Relaxed structures: Ca2Zn2SiGe

One point defect at a time was put into Ca2Zn2SiGe: Ca vacancy; Zn vacancy (next to 3 Si); Ge vacancy. The perfect cell has 24 atoms. Its lattice was held, and the atoms relaxed.

Ca2Zn2SiGe (P-6m2), relaxed in r2SCAN+SOC:
{"group": "P-6m2", "cell": {"a": 4.227, "c": 8.268}, "sites": [["Ca", "2i", "2/3", "1/3", 0.249], ["Ge", "1b", 0, 0, 0.5], ["Si", "1c", "1/3", "2/3", 0], ["Zn", "1a", 0, 0, 0], ["Zn", "1d", "1/3", "2/3", 0.5]]}

A neutral Ca vacancy in Ca2Zn2SiGe (P-6m2), 24-atom cell, relaxed in r2SCAN:
{"group": "P3m1", "cell": {"a": 8.454, "c": 8.269}, "sites": [["Ca", "1a", 0, 0, 0.2484], ["Ca", "3d", 0.0009, 0.5004, 0.7513], ["Ca", "3d", 0.5004, 0.0008, 0.2483], ["Ge", "1c", "2/3", "1/3", 0.5077], ["Ge", "3d", 0.1677, 0.3354, 0.4943], ["Si", "1b", "1/3", "2/3", 0.9916], ["Si", "3d", 0.3355, 0.1677, 0.002], ["Zn", "1b", "1/3", "2/3", 0.4942], ["Zn", "1c", "2/3", "1/3", 0.0057], ["Zn", "3d", 0.1631, 0.3262, 0.9908], ["Zn", "3d", 0.3258, 0.1629, 0.5135]]}

A neutral Ca vacancy in Ca2Zn2SiGe (P-6m2), 24-atom cell, relaxed in PBEsol:
{"group": "P3m1", "cell": {"a": 8.429, "c": 8.06}, "sites": [["Ca", "1a", 0, 0, 0.2481], ["Ca", "3d", 0.003, 0.5015, 0.7514], ["Ca", "3d", 0.5014, 0.0028, 0.2481], ["Ge", "1c", "2/3", "1/3", 0.5079], ["Ge", "3d", 0.1674, 0.3348, 0.4913], ["Si", "1b", "1/3", "2/3", 0.9923], ["Si", "3d", 0.3346, 0.1673, 0.9965], ["Zn", "1b", "1/3", "2/3", 0.4943], ["Zn", "1c", "2/3", "1/3", 0.0038], ["Zn", "3d", 0.1635, 0.3269, 0.9927], ["Zn", "3d", 0.325, 0.1625, 0.5207]]}

A neutral Ca vacancy in Ca2Zn2SiGe (P-6m2), 24-atom cell, relaxed in r2SCAN+SOC:
{"group": "P3m1", "cell": {"a": 8.454, "c": 8.268}, "sites": [["Ca", "1a", 0, 0, 0.7515], ["Ca", "3d", 0.0008, 0.5004, 0.2487], ["Ca", "3d", 0.5004, 0.0009, 0.7516], ["Ge", "1c", "2/3", "1/3", 0.492], ["Ge", "3d", 0.1677, 0.3354, 0.5058], ["Si", "1b", "1/3", "2/3", 0.0085], ["Si", "3d", 0.3354, 0.1677, 0.998], ["Zn", "1b", "1/3", "2/3", 0.5056], ["Zn", "1c", "2/3", "1/3", 0.9945], ["Zn", "3d", 0.1631, 0.3262, 0.0092], ["Zn", "3d", 0.3257, 0.1629, 0.4866]]}

A neutral Zn vacancy (next to 3 Si) in Ca2Zn2SiGe (P-6m2), 24-atom cell, relaxed in r2SCAN:
{"group": "P-6m2", "cell": {"a": 8.454, "c": 8.269}, "sites": [["Ca", "2h", "1/3", "2/3", 0.2509], ["Ca", "6n", 0.3251, 0.1626, 0.2439], ["Ge", "1b", 0, 0, 0.5], ["Ge", "3k", 0.5008, 0.0015, 0.5], ["Si", "1e", "2/3", "1/3", 0], ["Si", "3j", 0.1688, 0.3376, 0], ["Zn", "1f", "2/3", "1/3", 0.5], ["Zn", "3j", 0.0015, 0.5007, 0], ["Zn", "3k", 0.1669, 0.3338, 0.5]]}

A neutral Zn vacancy (next to 3 Si) in Ca2Zn2SiGe (P-6m2), 24-atom cell, relaxed in PBEsol:
{"group": "P-6m2", "cell": {"a": 8.429, "c": 8.06}, "sites": [["Ca", "2i", "2/3", "1/3", 0.2494], ["Ca", "6n", 0.1711, 0.3423, 0.2432], ["Ge", "1d", "1/3", "2/3", 0.5], ["Ge", "3k", 0.3319, 0.166, 0.5], ["Si", "1a", 0, 0, 0], ["Si", "3j", 0.5003, 0.0007, 0], ["Zn", "1b", 0, 0, 0.5], ["Zn", "3j", 0.3355, 0.1677, 0], ["Zn", "3k", 0.5001, 0.0001, 0.5]]}

A neutral Zn vacancy (next to 3 Si) in Ca2Zn2SiGe (P-6m2), 24-atom cell, relaxed in r2SCAN+SOC:
{"group": "P-6m2", "cell": {"a": 8.454, "c": 8.268}, "sites": [["Ca", "2g", 0, 0, 0.251], ["Ca", "6n", 0.5041, 0.0082, 0.2439], ["Ge", "1f", "2/3", "1/3", 0.5], ["Ge", "3k", 0.1674, 0.3349, 0.5], ["Si", "1c", "1/3", "2/3", 0], ["Si", "3j", 0.329, 0.1645, 0], ["Zn", "1d", "1/3", "2/3", 0.5], ["Zn", "3j", 0.1659, 0.3319, 0], ["Zn", "3k", 0.3329, 0.1664, 0.5]]}

A neutral Ge vacancy in Ca2Zn2SiGe (P-6m2), 24-atom cell, relaxed in r2SCAN:
{"group": "P-6m2", "cell": {"a": 8.454, "c": 8.269}, "sites": [["Ca", "2h", "1/3", "2/3", 0.2482], ["Ca", "6n", 0.3362, 0.1681, 0.2497], ["Ge", "3k", 0.0003, 0.5001, 0.5], ["Si", "1e", "2/3", "1/3", 0], ["Si", "3j", 0.1657, 0.3313, 0], ["Zn", "1a", 0, 0, 0], ["Zn", "1f", "2/3", "1/3", 0.5], ["Zn", "3j", 0.5001, 0.0002, 0], ["Zn", "3k", 0.1623, 0.3246, 0.5]]}

A neutral Ge vacancy in Ca2Zn2SiGe (P-6m2), 24-atom cell, relaxed in PBEsol:
{"group": "P-6m2", "cell": {"a": 8.429, "c": 8.06}, "sites": [["Ca", "2i", "2/3", "1/3", 0.2485], ["Ca", "6n", 0.1651, 0.3301, 0.2492], ["Ge", "3k", 0.3343, 0.1671, 0.5], ["Si", "1a", 0, 0, 0], ["Si", "3j", 0.0025, 0.5012, 0], ["Zn", "1b", 0, 0, 0.5], ["Zn", "1c", "1/3", "2/3", 0], ["Zn", "3j", 0.3332, 0.1666, 0], ["Zn", "3k", 0.0127, 0.5063, 0.5]]}

A neutral Ge vacancy in Ca2Zn2SiGe (P-6m2), 24-atom cell, relaxed in r2SCAN+SOC:
{"group": "P-6m2", "cell": {"a": 8.454, "c": 8.268}, "sites": [["Ca", "2h", "1/3", "2/3", 0.2484], ["Ca", "6n", 0.3361, 0.168, 0.2498], ["Ge", "3k", 0.0003, 0.5002, 0.5], ["Si", "1e", "2/3", "1/3", 0], ["Si", "3j", 0.1657, 0.3314, 0], ["Zn", "1a", 0, 0, 0], ["Zn", "1f", "2/3", "1/3", 0.5], ["Zn", "3j", 0.5001, 0.0001, 0], ["Zn", "3k", 0.1622, 0.3245, 0.5]]}
